Relaxed structures: Fe4Co4PtNi

A uniaxial stress strained Fe4Co4PtNi along [001]. Positive strain is tensile. Indices refer to the conventional cell of the ordered crystal (Amm2). The atoms and the rest of the lattice relaxed, so that the only stress is the imposed one.

Fe4Co4PtNi (Amm2), -1.5% uniaxial strain along [001], spin-polarized, relaxed in PBEsol (VASP):
{"group": "Amm2", "cell": {"a": 3.538, "b": 3.594, "c": 17.602}, "sites": [["Co", "2b", 0.5, 0, 0.0983], ["Co", "2b", 0.5, 0, 0.2999], ["Co", "2b", 0.5, 0, 0.6959], ["Co", "2b", 0.5, 0, 0.9046], ["Fe", "2a", 0, 0, 0.0028], ["Fe", "2a", 0, 0, 0.1964], ["Fe", "2a", 0, 0, 0.4038], ["Fe", "2a", 0, 0, 0.5969], ["Ni", "2b", 0.5, 0, 0.5014], ["Pt", "2a", 0, 0, 0.8001]]}

Fe4Co4PtNi (Amm2), -3% uniaxial strain along [001], spin-polarized, relaxed in PBEsol (VASP):
{"group": "Amm2", "cell": {"a": 3.561, "b": 3.613, "c": 17.333}, "sites": [["Co", "2b", 0.5, 0, 0.0984], ["Co", "2b", 0.5, 0, 0.2997], ["Co", "2b", 0.5, 0, 0.6954], ["Co", "2b", 0.5, 0, 0.9048], ["Fe", "2a", 0, 0, 0.0032], ["Fe", "2a", 0, 0, 0.196], ["Fe", "2a", 0, 0, 0.404], ["Fe", "2a", 0, 0, 0.597], ["Ni", "2b", 0.5, 0, 0.5016], ["Pt", "2a", 0, 0, 0.7999]]}

Fe4Co4PtNi (Amm2), -4.5% uniaxial strain along [001], spin-polarized, relaxed in PBEsol (VASP):
{"group": "Amm2", "cell": {"a": 3.586, "b": 3.635, "c": 17.065}, "sites": [["Co", "2b", 0.5, 0, 0.0983], ["Co", "2b", 0.5, 0, 0.2998], ["Co", "2b", 0.5, 0, 0.695], ["Co", "2b", 0.5, 0, 0.9051], ["Fe", "2a", 0, 0, 0.0034], ["Fe", "2a", 0, 0, 0.1957], ["Fe", "2a", 0, 0, 0.4043], ["Fe", "2a", 0, 0, 0.5969], ["Ni", "2b", 0.5, 0, 0.5017], ["Pt", "2a", 0, 0, 0.7999]]}

Fe4Co4PtNi (Amm2), -4.5% uniaxial strain along [001], other dimensions held, spin-polarized, relaxed in PBEsol (VASP):
{"group": "Amm2", "cell": {"a": 3.513, "b": 3.58, "c": 17.065}, "sites": [["Co", "2b", 0.5, 0, 0.098], ["Co", "2b", 0.5, 0, 0.2998], ["Co", "2b", 0.5, 0, 0.6952], ["Co", "2b", 0.5, 0, 0.9052], ["Fe", "2a", 0, 0, 0.0031], ["Fe", "2a", 0, 0, 0.1954], ["Fe", "2a", 0, 0, 0.4045], ["Fe", "2a", 0, 0, 0.5969], ["Ni", "2b", 0.5, 0, 0.5018], ["Pt", "2a", 0, 0, 0.8001]]}
